Bi3SbPO4Cl (Cm)

Bi3SbPO4Cl was built from Bi4PO4Cl (C2/m; itself made from Bi2O2Se by substitution) by replacing 25% of the Bi by Sb in an ordered pattern.

We optimised the atoms and lattice with plane-wave PBE in VASP, keeping the symmetry. For comparison we relaxed it with the machine-learned potential MACE-MPA-0.

Computing times, on virtual CPUs of a shared server
Method | k-points | One run
PBE (VASP) | 7×7×3 | 5.4 min on 2 CPUs
MACE-MPA-0 | n/a | under 1 s on 1 CPU
One run is the wall time to compute the 10-atom cell from scratch, at fixed geometry with those k-points, plus any analysis of its bands, orbitals and charges, which differs between methods.

Spin-orbit coupling is left out of the properties listed below, though the crystal holds Bi. The formation energy's elemental references include orthorhombic P.

Property | Method and value
Band gap (eV) | PBE gives 1.04
Formation energy (eV/atom) | PBE gives −0.938, MACE-MPA-0 gives −1.041
Volume per atom (Å³) | PBE gives 19.17, MACE-MPA-0 gives 20.08
Bulk modulus (GPa) | MACE-MPA-0 gives 32
Harmonic-mean electron mass (m_e) | PBE gives 0.354

In PBE the gap is direct; the valence edge is mainly O p and P p. mBJ in the program VASP has no result, as it failed a test of convergence.

At 0 K, MACE-MPA-0 finds no imaginary vibration in a supercell of 80 atoms.

The crystal is monoclinic (Cm). Its primitive cell in POSCAR format:
Bi3SbPO4Cl
1.0
6.3392 -1.9265 0.2549
6.3392 1.9265 0.2549
-2.03 0 7.7668
O P Cl Sb Bi
4 1 1 1 3
Direct
0.7581 0.7581 0.1146
0.2518 0.2518 0.3572
0.7446 0.7446 0.6141
0.2583 0.2583 0.8908
0.0193 0.0193 0.5415
0.0182 0.0182 0.0103
0.3319 0.3319 0.1521
0.6117 0.6117 0.3682
0.3528 0.3528 0.6134
0.6533 0.6533 0.8379

Sb has 4 O at 2.11 to 2.13 Å.